Trigonal CaZnTeSO8 from first principles

CaZnTeSO8 was modelled from CaMgS2O8 (P-3m1) by replacing 50% of the S by Te in an ordered pattern, then replacing Mg by Zn.

VASP relaxed the cell in r2SCAN, with PBE PAW potentials (O, S, Ca_sv, Zn, Te), a 520 eV cutoff, Gaussian smearing of 0.02 eV. That geometry also served for the hybrid HSE06 (VASP).

Computing times, on virtual CPUs of a shared Intel Xeon server
Method | k-points | One run
r2SCAN (VASP) | 6×6×4 | not given
r2SCAN (GPAW) | 6×6×4 | 7.3 min on 4 CPUs
HSE06 (VASP) | 3×3×2 | not given
DD-r2SCANH (VASP) | 3×3×2 | not given
One run is the wall time to compute the 12-atom cell from scratch, at fixed geometry with those k-points, plus any analysis of its bands, orbitals and charges, which differs between methods. One run of DD-r2SCANH (VASP) leaves out the run for its permittivity.

A machine-learned potential finds that this structure, once disturbed, distorts and gains at least 59 meV per atom. Spin-orbit coupling is left out of the properties listed below, though the crystal holds Te. The formation energy's elemental references include the S8 molecule.

data_CaZnTeSO8
_symmetry_space_group_name_H-M 'P3m1'
_symmetry_Int_Tables_number 156
_cell_length_a 5.45
_cell_length_b 5.45
_cell_length_c 6.547
_cell_angle_alpha 90
_cell_angle_beta 90
_cell_angle_gamma 120
loop_
_atom_site_label
_atom_site_fract_x
_atom_site_fract_y
_atom_site_fract_z
O1 0.3333 0.6667 0.9419
O2 0.6667 0.3333 0.0086
O3 0.1515 0.303 0.2994
O4 0.3668 0.1834 0.7123
Zn1 0 0 0.5159
Te1 0.3333 0.6667 0.2166
S1 0.6667 0.3333 0.7844
Ca1 0 0 0.9975

Property | Method and value
Band gap (eV) | r2SCAN gives 3.04, HSE06 gives 4.24
Formation energy (eV/atom) | r2SCAN gives −1.643
Volume per atom (Å³) | r2SCAN gives 14.03
Harmonic-mean electron mass (m_e) | r2SCAN gives 0.498

In r2SCAN the gap is nearly direct; the valence edge is mainly O p; the conduction edge is mainly O p and Te s. The hybrid DD-r2SCANH in the program VASP disagrees on the band gap, giving 6.02 eV. TASK in the program GPAW has no result, as it didn't converge within the allowed steps. TASK in the program GPAW has no result, as it didn't converge within the allowed steps.

At 0 K, the machine-learned potential PET-OMat-S finds it unstable, with imaginary vibration at the zone centre (down to 152i cm⁻¹).